Computed properties of Pb3SnNb2O9 (P4/mmm)

This crystal was built from Pb3ZrTi2O9 (P4/mmm; itself made from PbTiO3 by substitution) by replacing Zr by Sn, then replacing Ti by Nb.

Method
The geometry is from PBEsol (420 eV cutoff) under symmetry constraints. Values from the machine-learned potential MACE-MPA-0 follow a separate relaxation.

Computing times, on virtual CPUs of a shared Intel Xeon (Granite Rapids) server
Method | k-points | One run
PBEsol | 8×8×3 | 1.7 min on 1 CPU
r2SCAN | 8×8×3 | 64 s on 1 CPU
MACE-MPA-0 | n/a | under 1 s on 1 CPU
One run is the wall time to compute the 15-atom cell from scratch, at fixed geometry with those k-points, plus any analysis of its bands, orbitals and charges, which differs between methods.

A machine-learned potential finds that this structure, once disturbed, distorts and gains at least 11 meV per atom. The density of states is a broadened average over interpolated bands, and can be 20% or more from the value at the Fermi level itself.

Structure
Tetragonal, P4/mmm (No. 123), with a = 4.048 Å, c = 12.193 Å
O 4i (0, 1/2, 0.1631), 1c (1/2, 1/2, 0), 2e (0, 1/2, 1/2), 2h (1/2, 1/2, 0.3314)
Nb 2h (1/2, 1/2, 0.1637)
Sn 1d (1/2, 1/2, 1/2)
Pb 1a (0, 0, 0), 2g (0, 0, 0.3358)

Stability
At 0 K, MACE-MPA-0 finds it unstable, with imaginary vibration at the zone centre (down to 66i cm⁻¹).

Properties
Property | Method and value
Formation energy (eV/atom) | PBEsol gives −1.836, MACE-MPA-0 gives −1.885
Volume per atom (Å³) | PBEsol gives 13.32, MACE-MPA-0 gives 14.01
Density of states within 0.4 eV of E_F (states/eV per atom) | PBEsol gives 0.30

It has no band gap in PBEsol, and the states at the Fermi level are mainly Nb d and Pb p.